Relaxed structures: Mo3Re2S7Te3

One point defect at a time was put into Mo3Re2S7Te3: S vacancy (site 4 of 7); S-on-Mo antisite (next to 6 S); S-on-Re antisite (site 1 of 2). The perfect cell has 30 atoms. Its lattice was held, and the atoms relaxed.

Mo3Re2S7Te3 (Cm), relaxed in r2SCAN+rVV10:
{"group": "Cm", "cell": {"a": 13.237, "b": 3.222, "c": 15.094, "beta": 108.16}, "sites": [["Mo", "2a", 0.0159, 0, 0], ["Mo", "2a", 0.1035, 0.5, 0.19], ["Mo", "2a", 0.4147, 0, 0.8095], ["Re", "2a", 0.1892, 0, 0.3812], ["Re", "2a", 0.3102, 0.5, 0.6212], ["S", "2a", 0.0924, 0.5, 0.9204], ["S", "2a", 0.1884, 0, 0.117], ["S", "2a", 0.2716, 0.5, 0.314], ["S", "2a", 0.3532, 0, 0.518], ["S", "2a", 0.3745, 0, 0.9537], ["S", "2a", 0.4622, 0.5, 0.1367], ["S", "2a", 0.4842, 0.5, 0.7233], ["Te", "2a", 0.0214, 0.5, 0.3358], ["Te", "2a", 0.14, 0, 0.5461], ["Te", "2a", 0.2407, 0.5, 0.767]]}

A neutral S vacancy (site 4 of 7) in Mo3Re2S7Te3 (Cm), 30-atom cell, relaxed in r2SCAN+rVV10:
29
Lattice="0 -6.4434 0 6.6186 -1.6108 -0.0089 1.9334 1.6108 14.3391" pbc="T T T"
Mo 0.077 -6.442 0.022
Mo 0.069 -3.223 0.007
S 1.813 -3.218 1.631
S 1.797 -6.447 1.675
S 5.301 -4.826 1.941
S 5.334 -1.616 1.968
Mo 6.952 -6.404 2.68
Mo 6.956 -3.26 2.686
S 2.068 -4.78 4.35
S 2.075 -1.662 4.357
Te 5.254 -6.439 4.834
Te 5.258 -3.224 4.84
Re 7.316 -1.61 5.176
Re 7.287 -4.832 5.417
S 2.233 -3.219 7.333
Te 1.266 0.001 7.599
Te 5.8 -4.842 7.77
Re 1.308 -4.477 9.185
Re 1.309 -1.963 9.186
S 3.094 -4.808 10.537
S 3.09 -1.636 10.538
Te 6.112 -3.203 10.933
Te 6.105 -0.021 10.925
Mo 1.634 0.005 11.603
Mo 1.657 -3.228 11.723
S 3.414 0.003 13.239
S 3.457 -3.225 13.299
S 6.988 -1.604 13.64
S 6.965 -4.84 13.698

A neutral S vacancy (site 4 of 7) in Mo3Re2S7Te3 (Cm), 30-atom cell, relaxed in rVV10:
29
Lattice="0 -6.5436 0 6.6128 -1.6359 0.0104 1.9736 1.6359 14.5355" pbc="T T T"
Mo 0.075 -6.542 0.024
Mo 0.068 -3.273 0.009
S 1.838 -3.267 1.649
S 1.822 -6.547 1.695
S 5.275 -4.901 1.989
S 5.309 -1.641 2.015
Mo 6.951 -6.502 2.729
Mo 6.956 -3.312 2.736
S 2.102 -4.853 4.393
S 2.109 -1.688 4.403
Te 5.224 -6.542 4.925
Te 5.231 -3.271 4.93
Re 0.717 0.002 5.247
Re 7.298 -4.908 5.503
S 2.285 -3.27 7.424
Te 1.32 0.001 7.699
Te 5.774 -4.92 7.893
Re 1.341 -4.536 9.313
Re 1.344 -2.003 9.315
S 3.149 -4.888 10.687
S 3.146 -1.657 10.688
Te 6.108 -3.254 11.111
Te 6.099 -0.021 11.104
Mo 1.67 0.005 11.768
Mo 1.696 -3.278 11.887
S 3.472 0.003 13.429
S 3.516 -3.275 13.488
S 6.978 -4.915 13.905
S 7 -1.628 13.851

A neutral S-on-Mo antisite (next to 6 S) in Mo3Re2S7Te3 (Cm), 30-atom cell, relaxed in r2SCAN+rVV10:
30
Lattice="0 -6.4434 0 6.6186 -1.6108 -0.0089 1.9334 1.6108 14.3391" pbc="T T T"
Mo 0.243 -6.445 0.015
S 1.959 -6.449 1.716
S 1.97 -3.223 1.827
S 5.541 -1.615 1.99
S 5.537 -4.836 2.052
Mo 0.523 -4.822 2.815
Mo 0.519 -1.626 2.816
S 2.127 -4.844 4.612
S 2.128 -1.596 4.614
Te 5.328 -6.443 4.827
Te 5.32 -3.219 4.837
Re 7.324 -4.832 5.533
Re 7.324 -1.608 5.563
S 2.259 -3.229 7.465
S 2.249 0.016 7.48
Te 5.853 -4.832 7.846
Te 5.856 -1.603 7.872
Re 7.79 -6.427 8.929
Re 7.789 -3.229 8.879
S 3.049 -4.831 10.312
S 3.012 -1.612 10.331
Te 6.191 -3.223 10.991
Te 6.156 0.001 10.998
Mo 1.691 -3.281 11.547
Mo 1.69 0.057 11.54
S 3.561 -3.292 13.152
S 3.557 0.065 13.152
S 2.062 -1.613 13.519
S 7.106 -4.908 13.657
S 7.109 -1.539 13.654

A neutral S-on-Mo antisite (next to 6 S) in Mo3Re2S7Te3 (Cm), 30-atom cell, relaxed in rVV10:
30
Lattice="0 -6.5436 0 6.6128 -1.6359 0.0104 1.9736 1.6359 14.5355" pbc="T T T"
Mo 0.238 -6.545 0.016
S 1.993 -6.549 1.731
S 2.031 -3.274 1.864
S 5.529 -1.639 2.044
S 5.536 -4.912 2.093
Mo 0.546 -4.895 2.846
Mo 0.54 -1.653 2.847
S 2.159 -4.921 4.678
S 2.17 -1.62 4.67
Te 5.318 -6.542 4.912
Te 5.299 -3.272 4.916
Re 7.348 -4.898 5.646
Re 7.346 -1.643 5.676
S 2.324 -3.284 7.571
S 2.314 0.019 7.583
Te 5.82 -4.909 7.983
Te 5.82 -1.628 8.006
Re 7.816 -3.278 8.989
Re 7.817 -6.53 9.057
S 3.095 -4.905 10.458
S 3.042 -1.636 10.478
Te 6.191 -3.27 11.15
Te 6.144 0.001 11.157
Mo 1.719 -3.341 11.711
Mo 1.719 0.069 11.705
S 3.618 -3.349 13.336
S 3.612 0.071 13.34
S 2.073 -1.636 13.697
S 7.095 -4.995 13.867
S 7.099 -1.552 13.865

A neutral S-on-Re antisite (site 1 of 2) in Mo3Re2S7Te3 (Cm), 30-atom cell, relaxed in r2SCAN+rVV10:
30
Lattice="0 -6.4434 0 6.6186 -1.6108 -0.0089 1.9334 1.6108 14.3391" pbc="T T T"
Mo 0.134 -6.447 0.01
Mo 0.138 -3.22 0.012
S 1.887 -6.444 1.664
S 1.885 -3.225 1.662
S 5.417 -4.83 1.989
S 5.416 -1.617 1.996
Mo 0.412 -4.84 2.718
Mo 0.423 -1.608 2.721
S 2.212 -4.739 4.417
S 2.219 -1.695 4.434
Te 5.294 -6.414 4.856
Te 5.306 -3.242 4.859
S 1.372 0.015 5.27
Re 0.77 -3.222 5.415
S 2.298 -3.223 7.38
S 2.456 -0.004 7.653
Te 5.948 -4.832 7.751
Te 5.838 -1.612 7.992
Re 1.217 -4.851 8.83
Re 1.22 -1.594 8.833
S 2.957 -4.819 10.419
S 2.955 -1.626 10.429
Te 6.194 -3.229 10.933
Te 6.192 0.005 10.93
Mo 1.643 -3.223 11.64
Mo 1.632 -0.001 11.629
S 3.464 -3.224 13.222
S 3.464 0 13.21
S 7.026 -4.834 13.686
S 7.024 -1.613 13.678

A neutral S-on-Re antisite (site 1 of 2) in Mo3Re2S7Te3 (Cm), 30-atom cell, relaxed in rVV10:
30
Lattice="0 -6.5436 0 6.6128 -1.6359 0.0104 1.9736 1.6359 14.5355" pbc="T T T"
Mo 0.118 -6.553 0.004
Mo 0.12 -3.276 0.009
S 1.9 -6.55 1.668
S 1.904 -3.275 1.66
S 5.374 -4.91 2.029
S 5.379 -1.647 2.033
Mo 0.409 -4.913 2.723
Mo 0.416 -1.641 2.727
S 2.265 -4.799 4.409
S 2.231 -1.715 4.464
Te 5.28 -6.518 4.936
Te 5.321 -3.26 4.958
S 1.462 0.076 5.369
Re 0.797 -3.284 5.481
S 2.354 -3.277 7.48
S 2.545 -0.011 7.829
Te 5.936 -4.906 7.886
Te 5.851 -1.639 8.114
Re 1.258 -4.921 8.967
Re 1.266 -1.629 8.971
S 3.007 -4.893 10.588
S 3.007 -1.662 10.601
Te 6.181 -3.283 11.106
Te 6.178 0.003 11.105
Mo 1.667 -3.278 11.815
Mo 1.657 -0.005 11.794
S 3.512 -3.279 13.411
S 3.51 -0.006 13.394
S 7.018 -4.914 13.897
S 7.019 -1.643 13.883
